Relaxed structures: Ta4VC5

Hydrostatic pressure was applied to Ta4VC5. The atoms and the lattice relaxed at each pressure.

Ta4VC5 (C2/m), relaxed in PBE (VASP):
{"group": "C2/m", "cell": {"a": 10.398, "b": 3.132, "c": 7.671, "beta": 119.43}, "sites": [["C", "2a", 0, 0, 0], ["C", "4i", 0.0973, 0.5, 0.402], ["C", "4i", 0.1987, 0, 0.7966], ["Ta", "4i", 0.0961, 0.5, 0.8894], ["Ta", "4i", 0.2059, 0, 0.3059], ["V", "2c", 0, 0, 0.5]]}

Ta4VC5 (C2/m), at 3 GPa, relaxed in r2SCAN (VASP):
{"group": "C2/m", "cell": {"a": 10.348, "b": 3.114, "c": 7.633, "beta": 119.4}, "sites": [["C", "2a", 0, 0, 0], ["C", "4i", 0.0976, 0.5, 0.4017], ["C", "4i", 0.1989, 0, 0.7973], ["Ta", "4i", 0.0954, 0.5, 0.8879], ["Ta", "4i", 0.2071, 0, 0.3063], ["V", "2c", 0, 0, 0.5]]}

Ta4VC5 (C2/m), at 3 GPa, relaxed in PBE (VASP):
{"group": "C2/m", "cell": {"a": 10.363, "b": 3.123, "c": 7.646, "beta": 119.43}, "sites": [["C", "2a", 0, 0, 0], ["C", "4i", 0.097, 0.5, 0.4021], ["C", "4i", 0.1987, 0, 0.7964], ["Ta", "4i", 0.0964, 0.5, 0.8899], ["Ta", "4i", 0.2055, 0, 0.3058], ["V", "2c", 0, 0, 0.5]]}

Ta4VC5 (C2/m), at 6 GPa, relaxed in r2SCAN (VASP):
{"group": "C2/m", "cell": {"a": 10.316, "b": 3.106, "c": 7.61, "beta": 119.41}, "sites": [["C", "2a", 0, 0, 0], ["C", "4i", 0.0973, 0.5, 0.4018], ["C", "4i", 0.1989, 0, 0.7971], ["Ta", "4i", 0.0957, 0.5, 0.8884], ["Ta", "4i", 0.2066, 0, 0.3062], ["V", "2c", 0, 0, 0.5]]}

Ta4VC5 (C2/m), at 6 GPa, relaxed in PBE (VASP):
{"group": "C2/m", "cell": {"a": 10.331, "b": 3.114, "c": 7.622, "beta": 119.43}, "sites": [["C", "2a", 0, 0, 0], ["C", "4i", 0.0968, 0.5, 0.4023], ["C", "4i", 0.1986, 0, 0.7962], ["Ta", "4i", 0.0967, 0.5, 0.8904], ["Ta", "4i", 0.2051, 0, 0.3057], ["V", "2c", 0, 0, 0.5]]}

Ta4VC5 (C2/m), at 9 GPa, relaxed in r2SCAN (VASP):
{"group": "C2/m", "cell": {"a": 10.286, "b": 3.097, "c": 7.587, "beta": 119.41}, "sites": [["C", "2a", 0, 0, 0], ["C", "4i", 0.0971, 0.5, 0.402], ["C", "4i", 0.1989, 0, 0.7969], ["Ta", "4i", 0.096, 0.5, 0.8889], ["Ta", "4i", 0.2062, 0, 0.3061], ["V", "2c", 0, 0, 0.5]]}

Ta4VC5 (C2/m), at 9 GPa, relaxed in PBE (VASP):
{"group": "C2/m", "cell": {"a": 10.3, "b": 3.105, "c": 7.599, "beta": 119.43}, "sites": [["C", "2a", 0, 0, 0], ["C", "4i", 0.0966, 0.5, 0.4024], ["C", "4i", 0.1986, 0, 0.7959], ["Ta", "4i", 0.097, 0.5, 0.8909], ["Ta", "4i", 0.2047, 0, 0.3056], ["V", "2c", 0, 0, 0.5]]}
